Relaxed structures: Sb2Se3

A uniaxial stress strained Sb2Se3 along [010]. Positive strain is tensile. The atoms and the rest of the lattice relaxed, so that the only stress is the imposed one.

Sb2Se3 (Pnma), +1% uniaxial strain along [010], relaxed in PBE+D3(BJ) (VASP):
{"group": "Pnma", "cell": {"a": 11.643, "b": 4.027, "c": 11.282}, "sites": [["Sb", "4c", 0.0181, 0.25, 0.3291], ["Sb", "4c", 0.1519, 0.75, 0.0396], ["Se", "4c", 0.056, 0.25, 0.8671], ["Se", "4c", 0.1283, 0.75, 0.4455], ["Se", "4c", 0.216, 0.25, 0.1984]]}

Sb2Se3 (Pnma), +2% uniaxial strain along [010], relaxed in PBE+D3(BJ) (VASP):
{"group": "Pnma", "cell": {"a": 11.607, "b": 4.067, "c": 11.24}, "sites": [["Sb", "4c", 0.017, 0.25, 0.329], ["Sb", "4c", 0.1522, 0.75, 0.0394], ["Se", "4c", 0.0564, 0.25, 0.8673], ["Se", "4c", 0.1275, 0.75, 0.4441], ["Se", "4c", 0.2157, 0.25, 0.1979]]}

Sb2Se3 (Pnma), +3% uniaxial strain along [010], relaxed in PBE+D3(BJ) (VASP):
{"group": "Pnma", "cell": {"a": 11.571, "b": 4.107, "c": 11.198}, "sites": [["Sb", "4c", 0.0159, 0.25, 0.3289], ["Sb", "4c", 0.1524, 0.75, 0.0393], ["Se", "4c", 0.057, 0.25, 0.8675], ["Se", "4c", 0.1266, 0.75, 0.4428], ["Se", "4c", 0.2155, 0.25, 0.1974]]}

Sb2Se3 (Pnma), +3% uniaxial strain along [010], other dimensions held, relaxed in PBE+D3(BJ) (VASP):
{"group": "Pnma", "cell": {"a": 11.678, "b": 4.107, "c": 11.325}, "sites": [["Sb", "4c", 0.0191, 0.25, 0.3287], ["Sb", "4c", 0.1503, 0.75, 0.039], ["Se", "4c", 0.0565, 0.25, 0.868], ["Se", "4c", 0.1264, 0.75, 0.4433], ["Se", "4c", 0.2142, 0.25, 0.1958]]}
